Tetragonal Li2BiNbSe6 from first principles

Li2BiNbSe6 was built from Li2TaNbO6 (P4/m; itself made from LiTaO3 by substitution) by replacing O by Se, then replacing Ta by Bi.

How was it computed?
The geometry is from PBEsol (GPAW, 500 eV cutoff) under symmetry constraints. Values from the machine-learned potential PET-OMat-S follow a separate relaxation.

Computing times, on virtual CPUs of a shared server
Method | k-points | One run
PBEsol (GPAW) | 5×5×7 | 1.8 min on 4 CPUs
PET-OMat-S | n/a | under 1 s on 1 CPU
One run is the wall time to compute the 10-atom cell from scratch, at fixed geometry with those k-points, plus any analysis of its bands, orbitals and charges, which differs between methods.

A machine-learned potential finds that this structure, once disturbed, distorts and gains at least 190 meV per atom. The density of states is a broadened average over interpolated bands, and can be 20% or more from the value at the Fermi level itself.

Where are the atoms?
data_Li2BiNbSe6
_symmetry_space_group_name_H-M 'P4/m'
_symmetry_Int_Tables_number 83
_cell_length_a 6.902
_cell_length_b 6.902
_cell_length_c 5.321
_cell_angle_alpha 90
_cell_angle_beta 90
_cell_angle_gamma 90
loop_
_atom_site_label
_atom_site_fract_x
_atom_site_fract_y
_atom_site_fract_z
Li1 0 0.5 0.5
Se1 0 0 0.5
Se2 0.11 0.35 0
Se3 0.5 0.5 0.5
Nb1 0 0 0
Bi1 0.5 0.5 0

What is known of its stability?
At 0 K, PET-OMat-S finds it unstable, with imaginary vibration at the zone centre (down to 197i cm⁻¹).

What does the calculation predict?
Method | Formation energy (eV/atom) | Volume per atom (Å³) | Density of states at E_F (states/eV per atom)
PBEsol | −0.426 | 25.35 | 0.33
PET-OMat-S | −0.410 | 26.52 | n/a

It has no band gap in PBEsol, and the states at the Fermi level are mainly Se p and Nb d.